Relaxed structures: SrNiGe2

Biaxial strain was applied to SrNiGe2 in the (010) plane. Positive strain is tensile. The atoms and the rest of the lattice relaxed, so that the only stress is the imposed one.

SrNiGe2 (Cmcm), relaxed in r2SCAN (VASP):
{"group": "Cmcm", "cell": {"a": 4.406, "b": 17.156, "c": 4.178}, "sites": [["Ge", "4c", 0, 0.2505, 0.75], ["Ge", "4c", 0, 0.4565, 0.25], ["Ni", "4c", 0, 0.3178, 0.25], ["Sr", "4c", 0, 0.1076, 0.25]]}

SrNiGe2 (Cmcm), relaxed in PBEsol (VASP):
{"group": "Cmcm", "cell": {"a": 4.349, "b": 17.04, "c": 4.164}, "sites": [["Ge", "4c", 0, 0.2501, 0.25], ["Ge", "4c", 0, 0.4564, 0.75], ["Ni", "4c", 0, 0.3182, 0.75], ["Sr", "4c", 0, 0.1078, 0.75]]}

SrNiGe2 (Cmcm), -2.4% biaxial strain in the (010) plane, relaxed in r2SCAN (VASP):
{"group": "Cmcm", "cell": {"a": 4.3, "b": 17.527, "c": 4.078}, "sites": [["Ge", "4c", 0, 0.25, 0.25], ["Ge", "4c", 0, 0.4575, 0.75], ["Ni", "4c", 0, 0.3202, 0.75], ["Sr", "4c", 0, 0.1081, 0.75]]}

SrNiGe2 (Cmcm), -2.4% biaxial strain in the (010) plane, relaxed in PBEsol (VASP):
{"group": "Cmcm", "cell": {"a": 4.245, "b": 17.43, "c": 4.064}, "sites": [["Ge", "4c", 0, 0.2497, 0.25], ["Ge", "4c", 0, 0.4573, 0.75], ["Ni", "4c", 0, 0.3208, 0.75], ["Sr", "4c", 0, 0.1085, 0.75]]}

SrNiGe2 (Cmcm), -1.2% biaxial strain in the (010) plane, relaxed in r2SCAN (VASP):
{"group": "Cmcm", "cell": {"a": 4.353, "b": 17.337, "c": 4.128}, "sites": [["Ge", "4c", 0, 0.2502, 0.75], ["Ge", "4c", 0, 0.457, 0.25], ["Ni", "4c", 0, 0.319, 0.25], ["Sr", "4c", 0, 0.1079, 0.25]]}

SrNiGe2 (Cmcm), -1.2% biaxial strain in the (010) plane, relaxed in PBEsol (VASP):
{"group": "Cmcm", "cell": {"a": 4.297, "b": 17.233, "c": 4.114}, "sites": [["Ge", "4c", 0, 0.2499, 0.25], ["Ge", "4c", 0, 0.4568, 0.75], ["Ni", "4c", 0, 0.3196, 0.75], ["Sr", "4c", 0, 0.1082, 0.75]]}

SrNiGe2 (Cmcm), +1.2% biaxial strain in the (010) plane, relaxed in r2SCAN (VASP):
{"group": "Cmcm", "cell": {"a": 4.459, "b": 16.977, "c": 4.228}, "sites": [["Ge", "4c", 0, 0.2509, 0.75], ["Ge", "4c", 0, 0.4561, 0.25], ["Ni", "4c", 0, 0.3166, 0.25], ["Sr", "4c", 0, 0.1072, 0.25]]}

SrNiGe2 (Cmcm), +1.2% biaxial strain in the (010) plane, relaxed in PBEsol (VASP):
{"group": "Cmcm", "cell": {"a": 4.402, "b": 16.858, "c": 4.214}, "sites": [["Ge", "4c", 0, 0.2504, 0.25], ["Ge", "4c", 0, 0.456, 0.75], ["Ni", "4c", 0, 0.3169, 0.75], ["Sr", "4c", 0, 0.1074, 0.75]]}

SrNiGe2 (Cmcm), +2.4% biaxial strain in the (010) plane, relaxed in r2SCAN (VASP):
{"group": "Cmcm", "cell": {"a": 4.512, "b": 16.811, "c": 4.279}, "sites": [["Ge", "4c", 0, 0.2512, 0.25], ["Ge", "4c", 0, 0.4557, 0.75], ["Ni", "4c", 0, 0.3154, 0.75], ["Sr", "4c", 0, 0.1068, 0.75]]}

SrNiGe2 (Cmcm), +2.4% biaxial strain in the (010) plane, relaxed in PBEsol (VASP):
{"group": "Cmcm", "cell": {"a": 4.454, "b": 16.689, "c": 4.264}, "sites": [["Ge", "4c", 0, 0.2508, 0.25], ["Ge", "4c", 0, 0.4556, 0.75], ["Ni", "4c", 0, 0.3156, 0.75], ["Sr", "4c", 0, 0.1071, 0.75]]}

SrNiGe2 (Cmcm), +2.4% biaxial strain in the (010) plane, other dimensions held, relaxed in r2SCAN (VASP):
{"group": "Cmcm", "cell": {"a": 4.512, "b": 17.155, "c": 4.279}, "sites": [["Ge", "4c", 0, 0.2513, 0.25], ["Ge", "4c", 0, 0.4558, 0.75], ["Ni", "4c", 0, 0.3161, 0.75], ["Sr", "4c", 0, 0.1076, 0.75]]}

SrNiGe2 (Cmcm), +2.4% biaxial strain in the (010) plane, other dimensions held, relaxed in PBEsol (VASP):
{"group": "Cmcm", "cell": {"a": 4.454, "b": 17.04, "c": 4.264}, "sites": [["Ge", "4c", 0, 0.2508, 0.25], ["Ge", "4c", 0, 0.4557, 0.75], ["Ni", "4c", 0, 0.3165, 0.75], ["Sr", "4c", 0, 0.1078, 0.75]]}
